Relaxed structures: Cs2TlInCl6

In Cs2TlInCl6, every In atom was replaced by Al, Sc or Ga. Each began in the structure of Cs2TlInCl6, and the atoms and the lattice relaxed within its symmetry.

Cs2TlInCl6 (P4/mmm), unstable to distortion according to a learned potential, relaxed in PBEsol (VASP):
{"group": "P4/mmm", "cell": {"a": 5.467, "c": 10.796}, "sites": [["Cl", "2e", 0, 0.5, 0.5], ["Cl", "2f", 0, 0.5, 0], ["Cl", "2g", 0, 0, 0.2303], ["Cs", "2h", 0.5, 0.5, 0.2664], ["In", "1a", 0, 0, 0], ["Tl", "1b", 0, 0, 0.5]]}

Cs2TlAlCl6 (P4/mmm), unstable to distortion according to a learned potential, relaxed in PBEsol (VASP):
{"group": "P4/mmm", "cell": {"a": 5.439, "c": 10.458}, "sites": [["Al", "1a", 0, 0, 0], ["Cl", "2e", 0, 0.5, 0.5], ["Cl", "2f", 0, 0.5, 0], ["Cl", "2g", 0, 0, 0.2081], ["Cs", "2h", 0.5, 0.5, 0.2636], ["Tl", "1b", 0, 0, 0.5]]}

Cs2TlScCl6 (P4/mmm), unstable to distortion according to a learned potential, relaxed in PBEsol (VASP):
{"group": "P4/mmm", "cell": {"a": 5.435, "c": 10.966}, "sites": [["Cl", "2e", 0, 0.5, 0.5], ["Cl", "2f", 0, 0.5, 0], ["Cl", "2g", 0, 0, 0.2172], ["Cs", "2h", 0.5, 0.5, 0.2811], ["Sc", "1a", 0, 0, 0], ["Tl", "1b", 0, 0, 0.5]]}

Cs2TlGaCl6 (P4/mmm), unstable to distortion according to a learned potential, relaxed in PBEsol (VASP):
{"group": "P4/mmm", "cell": {"a": 5.387, "c": 10.394}, "sites": [["Cl", "2e", 0, 0.5, 0.5], ["Cl", "2f", 0, 0.5, 0], ["Cl", "2g", 0, 0, 0.2224], ["Cs", "2h", 0.5, 0.5, 0.2483], ["Ga", "1a", 0, 0, 0], ["Tl", "1b", 0, 0, 0.5]]}

Cs2TlGaCl6 (P4/mmm), held on the lattice of Cs2TlInCl6, relaxed in r2SCAN (VASP):
{"group": "P4/mmm", "cell": {"a": 5.537, "c": 10.908}, "sites": [["Cl", "2e", 0, 0.5, 0.5], ["Cl", "2f", 0, 0.5, 0], ["Cl", "2g", 0, 0, 0.207], ["Cs", "2h", 0.5, 0.5, 0.253], ["Ga", "1a", 0, 0, 0], ["Tl", "1b", 0, 0, 0.5]]}

Cs2TlGaCl6 (P4/mmm), held on the lattice of Cs2TlInCl6, relaxed in PBEsol (VASP):
{"group": "P4/mmm", "cell": {"a": 5.467, "c": 10.796}, "sites": [["Cl", "2e", 0, 0.5, 0.5], ["Cl", "2f", 0, 0.5, 0], ["Cl", "2g", 0, 0, 0.2137], ["Cs", "2h", 0.5, 0.5, 0.2477], ["Ga", "1a", 0, 0, 0], ["Tl", "1b", 0, 0, 0.5]]}
